Relaxed structures: Ru2CoNi2Si10

Hydrostatic pressure was applied to Ru2CoNi2Si10. The atoms and the lattice relaxed at each pressure.

Ru2CoNi2Si10 (R3m), unstable to distortion according to a learned potential, relaxed in PBEsol (VASP):
{"group": "R3m", "cell": {"a": 3.819, "c": 48.356}, "sites": [["Co", "3a", 0, 0, 0.5978], ["Ni", "3a", 0, 0, 0.2019], ["Ni", "3a", 0, 0, 0.4001], ["Ru", "3a", 0, 0, 0.8013], ["Ru", "3a", 0, 0, 0.9991], ["Si", "3a", 0, 0, 0.0498], ["Si", "3a", 0, 0, 0.1537], ["Si", "3a", 0, 0, 0.2504], ["Si", "3a", 0, 0, 0.352], ["Si", "3a", 0, 0, 0.4481], ["Si", "3a", 0, 0, 0.5512], ["Si", "3a", 0, 0, 0.6448], ["Si", "3a", 0, 0, 0.7504], ["Si", "3a", 0, 0, 0.8519], ["Si", "3a", 0, 0, 0.9476]]}

Ru2CoNi2Si10 (R3m), at 4 GPa, relaxed in r2SCAN (VASP):
{"group": "R3m", "cell": {"a": 3.788, "c": 48.15}, "sites": [["Co", "3a", 0, 0, 0.4022], ["Ni", "3a", 0, 0, 0.5998], ["Ni", "3a", 0, 0, 0.7981], ["Ru", "3a", 0, 0, 0.0008], ["Ru", "3a", 0, 0, 0.1987], ["Si", "3a", 0, 0, 0.0524], ["Si", "3a", 0, 0, 0.1481], ["Si", "3a", 0, 0, 0.2496], ["Si", "3a", 0, 0, 0.3556], ["Si", "3a", 0, 0, 0.4488], ["Si", "3a", 0, 0, 0.5522], ["Si", "3a", 0, 0, 0.6477], ["Si", "3a", 0, 0, 0.7497], ["Si", "3a", 0, 0, 0.846], ["Si", "3a", 0, 0, 0.9502]]}

Ru2CoNi2Si10 (R3m), at 4 GPa, relaxed in PBEsol (VASP):
{"group": "R3m", "cell": {"a": 3.789, "c": 48.074}, "sites": [["Co", "3a", 0, 0, 0.4022], ["Ni", "3a", 0, 0, 0.5999], ["Ni", "3a", 0, 0, 0.7981], ["Ru", "3a", 0, 0, 0.0009], ["Ru", "3a", 0, 0, 0.1987], ["Si", "3a", 0, 0, 0.0524], ["Si", "3a", 0, 0, 0.1481], ["Si", "3a", 0, 0, 0.2497], ["Si", "3a", 0, 0, 0.3553], ["Si", "3a", 0, 0, 0.4488], ["Si", "3a", 0, 0, 0.552], ["Si", "3a", 0, 0, 0.6479], ["Si", "3a", 0, 0, 0.7496], ["Si", "3a", 0, 0, 0.8462], ["Si", "3a", 0, 0, 0.9502]]}

Ru2CoNi2Si10 (R3m), at 8 GPa, relaxed in r2SCAN (VASP):
{"group": "R3m", "cell": {"a": 3.763, "c": 47.873}, "sites": [["Co", "3a", 0, 0, 0.4022], ["Ni", "3a", 0, 0, 0.5999], ["Ni", "3a", 0, 0, 0.7981], ["Ru", "3a", 0, 0, 0.0007], ["Ru", "3a", 0, 0, 0.1988], ["Si", "3a", 0, 0, 0.0524], ["Si", "3a", 0, 0, 0.1481], ["Si", "3a", 0, 0, 0.2497], ["Si", "3a", 0, 0, 0.3556], ["Si", "3a", 0, 0, 0.4488], ["Si", "3a", 0, 0, 0.5523], ["Si", "3a", 0, 0, 0.6476], ["Si", "3a", 0, 0, 0.7497], ["Si", "3a", 0, 0, 0.8459], ["Si", "3a", 0, 0, 0.9501]]}

Ru2CoNi2Si10 (R3m), at 8 GPa, relaxed in PBEsol (VASP):
{"group": "R3m", "cell": {"a": 3.762, "c": 47.808}, "sites": [["Co", "3a", 0, 0, 0.5978], ["Ni", "3a", 0, 0, 0.2019], ["Ni", "3a", 0, 0, 0.4001], ["Ru", "3a", 0, 0, 0.8013], ["Ru", "3a", 0, 0, 0.9991], ["Si", "3a", 0, 0, 0.0498], ["Si", "3a", 0, 0, 0.1539], ["Si", "3a", 0, 0, 0.2503], ["Si", "3a", 0, 0, 0.3522], ["Si", "3a", 0, 0, 0.4479], ["Si", "3a", 0, 0, 0.5512], ["Si", "3a", 0, 0, 0.6446], ["Si", "3a", 0, 0, 0.7503], ["Si", "3a", 0, 0, 0.8519], ["Si", "3a", 0, 0, 0.9476]]}

Ru2CoNi2Si10 (R3m), at 12 GPa, relaxed in r2SCAN (VASP):
{"group": "R3m", "cell": {"a": 3.74, "c": 47.624}, "sites": [["Co", "3a", 0, 0, 0.5978], ["Ni", "3a", 0, 0, 0.2019], ["Ni", "3a", 0, 0, 0.4001], ["Ru", "3a", 0, 0, 0.8012], ["Ru", "3a", 0, 0, 0.9993], ["Si", "3a", 0, 0, 0.0499], ["Si", "3a", 0, 0, 0.1541], ["Si", "3a", 0, 0, 0.2502], ["Si", "3a", 0, 0, 0.3524], ["Si", "3a", 0, 0, 0.4477], ["Si", "3a", 0, 0, 0.5512], ["Si", "3a", 0, 0, 0.6444], ["Si", "3a", 0, 0, 0.7503], ["Si", "3a", 0, 0, 0.8519], ["Si", "3a", 0, 0, 0.9476]]}

Ru2CoNi2Si10 (R3m), at 12 GPa, relaxed in PBEsol (VASP):
{"group": "R3m", "cell": {"a": 3.738, "c": 47.572}, "sites": [["Co", "3a", 0, 0, 0.4022], ["Ni", "3a", 0, 0, 0.5999], ["Ni", "3a", 0, 0, 0.7981], ["Ru", "3a", 0, 0, 0.0009], ["Ru", "3a", 0, 0, 0.1988], ["Si", "3a", 0, 0, 0.0525], ["Si", "3a", 0, 0, 0.148], ["Si", "3a", 0, 0, 0.2497], ["Si", "3a", 0, 0, 0.3555], ["Si", "3a", 0, 0, 0.4488], ["Si", "3a", 0, 0, 0.5522], ["Si", "3a", 0, 0, 0.6477], ["Si", "3a", 0, 0, 0.7497], ["Si", "3a", 0, 0, 0.8459], ["Si", "3a", 0, 0, 0.9502]]}
